Crystal record: LiCuSi2 (Cmcm)

This crystal was modelled from LiNiSi2 (Cmcm; itself made from LaNiSi2 by substitution) by replacing Ni by Cu.

GPAW relaxed the cell in PBE, with GPAW's PBE PAW data sets, plane waves to 600 eV, Gaussian smearing of 0.1 eV. A copy was also relaxed with the machine-learned potential MACE-MPA-0.

Computing times, on virtual CPUs of a shared server
Method | k-points | One run
PBE (GPAW) | 10×11×11 | 4.8 min on 8 CPUs
MACE-MPA-0 | n/a | under 1 s on 1 CPU
One run is the wall time to compute the 8-atom cell from scratch, at fixed geometry with those k-points, plus any analysis of its bands, orbitals and charges, which differs between methods.

A machine-learned potential finds that this structure, once disturbed, distorts and gains at least 42 meV per atom. The density of states is a broadened average over interpolated bands, and can be 20% or more from the value at the Fermi level itself.

The crystal is orthorhombic (Cmcm). Its primitive cell in JSON:
{"lattice_angstrom": [[0.0, 0.0, -3.7166], [-3.6239, 0.0, 0.0], [-1.812, 9.1553, 0.0]], "species": ["Li", "Li", "Si", "Si", "Si", "Si", "Cu", "Cu"], "fractional": [[0.75, 0.8958, 0.2084], [0.25, 0.1042, 0.7916], [0.75, 0.5372, 0.9257], [0.25, 0.4628, 0.0743], [0.75, 0.252, 0.496], [0.25, 0.748, 0.504], [0.75, 0.6628, 0.6744], [0.25, 0.3372, 0.3256]]}

Property | PBE | MACE-MPA-0
Formation energy (eV/atom) | −0.080 | −0.067
Volume per atom (Å³) | 15.41 | 15.68
Bulk modulus (GPa) | n/a | 68
Density of states at E_F (states/eV per atom) | 0.21 | n/a

It has no band gap in PBE, and the states at the Fermi level are mainly Si p and Cu d.

At 0 K, MACE-MPA-0 finds it unstable, with imaginary vibration in a supercell of 32 atoms (down to 107i cm⁻¹).